Relaxed structures: SnO2

In SnO2, every O atom was replaced by S or Se. Each began in the structure of SnO2, and the atoms and the lattice relaxed within its symmetry.

SnSe2 (P42/mnm), unstable to distortion according to a learned potential, relaxed in PBEsol (VASP):
{"group": "P4_2/mnm", "cell": {"a": 6.403, "c": 4.013}, "sites": [["Se", "4f", 0.195, 0.805, 0.5], ["Sn", "2a", 0, 0, 0]]}
